Crystal record: Nb2AlMo (P4/mmm)

Nb2AlMo was derived from Nb2WMo (P4/mmm) by replacing W by Al.

How was it computed?
Structure relaxed by r2SCAN in our DFT code. Relaxed separately: PBEsol (our DFT code).

Computing times, on virtual CPUs of a shared AMD EPYC server
Method | k-points | One run
r2SCAN (our DFT code) | 11×11×6 | 20 s on 1 CPU
PBEsol (our DFT code) | 11×11×6 | 13 s on 1 CPU
mBEEF (VASP) | 11×11×6 | not given
r2SCAN+SOC (VASP) | 11×11×6 | not given
HSE06 (our DFT code) | 9×9×5 | 35 s on 2 CPUs
RPA@r2SCAN (VASP) | n/a | not given
One run is the wall time to compute the 4-atom cell from scratch, at fixed geometry with those k-points, plus any analysis of its bands, orbitals and charges, which differs between methods. The RPA's time for a cell covers about twenty starts of its program, on the primitive cell and several k-meshes, which count as one run.

The plasma energy is the unscreened one, from the bands' slopes on the Fermi surface, which was sampled on a fine grid of its own, and not on the k-mesh. It is not the plasmon's energy, which is shifted by transitions between bands. Among metals that have been measured, Drude fits to optical data mostly come within 10% of such values for simple and noble metals. They are up to about 40% lower for transition metals and their compounds, and lower still for strongly correlated ones. The mean over directions is a root mean square. The resistivity is only the part that phonons cause in a perfect, ordered crystal, by the Boltzmann equation with harmonic phonons and no thermal expansion. In tests, half of 74 compounds measured 1.1 to 2 times r2SCAN's value, or 1.2 to 2.1 times PBEsol's, in part from their defects. A quarter measured more, carbides often several times as much, and a few about a third less than was computed. With a mean free path under about 3 nm a real metal's resistivity begins to saturate. That is left out, and may be why PBEsol puts titanium's and vanadium's about 25% high. Vanadium's is 60% high in r2SCAN, which makes its coupling too strong. The mean over directions is the inverse of the mean conductivity, and is near a polycrystal's value.

Where are the atoms?
The crystal is tetragonal (P4/mmm). Its primitive cell in fractional coordinates:
a, b, c = 3.328, 3.328, 6.079 Å; α, β, γ = 90°, 90°, 90°
Nb 0 0 0.2568
Nb 0 0 0.7432
Mo 0.5 0.5 0.5
Al 0.5 0.5 0

What is known of its stability?
At 0 K, r2SCAN finds no imaginary vibration in a supercell of 128 atoms. The RPA's numerical error is about 5 meV per atom in a crystal with a clear gap and 15 in one without, or at times three times that, so it doesn't resolve smaller differences. In RPA@r2SCAN (VASP), at the r2SCAN geometry, this crystal's formation energy from the elements is −0.172 eV/atom.

What does the calculation predict?
Property | Method and value
Formation energy (eV/atom) | r2SCAN gives −0.196, PBEsol gives −0.151
Volume per atom (Å³) | r2SCAN gives 16.83, PBEsol gives 16.48
Resistivity from phonons at 300 K (mean over directions), in μΩ cm | r2SCAN gives 37.2, PBEsol gives 40.2
Drude plasma energy (mean over directions), in eV | r2SCAN gives 4.11, PBEsol gives 4.33

It has no band gap in r2SCAN, and the states at the Fermi level are mainly Nb d. It has none in HSE06 either.